Crystal record: MgGeSn4O6 (P4mm)

This crystal was built from MgCdSn4O6 (P4mm; itself made from SnO by substitution) by replacing Cd by Ge.

How was it computed?
Structure relaxed by rev-vdW-DF2 in the program VASP. Also run on that structure: MS2 (VASP).

Computing times, on virtual CPUs of a shared server
Method | k-points | Work | Runs | Total CPU time
rev-vdW-DF2 (VASP) | 8×8×3 | 5 cells of 12 atoms, relaxed | 56 | 4.6 h
MS2 (VASP) | 8×8×3 | 2 cells of 12 atoms, fixed geometry | 20 | 36 min
This crystal was computed as one of a series. A total includes any relaxation, mostly from another method's geometry, and further runs for band edges, spin states, other properties or references, whose cells and meshes can differ.

A machine-learned potential finds that this structure, once disturbed, distorts and gains at least 43 meV per atom.

What does the calculation predict?
Property | rev-vdW-DF2 | MS2
Band gap (eV) | 0.77 | 0.58
Formation energy (eV/atom) | −1.562 | n/a
Volume per atom (Å³) | 16.92 | n/a
Harmonic-mean electron mass (m_e) | 0.374 | 0.343
Harmonic-mean hole mass (m_e) | 1.56 | 1.43

In rev-vdW-DF2 the gap is indirect; the valence edge is mainly Sn s and O p; the conduction edge is mainly Sn p.

Where are the atoms?
The crystal is tetragonal (P4mm). Its primitive cell in extended XYZ format, in Å:
12
Lattice="3.8433 0 0 0 3.8433 0 0 0 13.7476" pbc="T T T"
O 1.922 0 13.481
O 0 1.922 13.481
O 1.922 0 4.558
O 0 1.922 4.558
O 1.922 0 9.37
O 0 1.922 9.37
Mg 1.922 1.922 13.018
Ge 0 0 10.309
Sn 0 0 0.845
Sn 1.922 1.922 3.371
Sn 0 0 5.694
Sn 1.922 1.922 8.181

Mg has 4 O at 1.98 Å; Sn has 4 O at 2.22 to 2.26 Å; Ge has 4 O at 2.14 Å.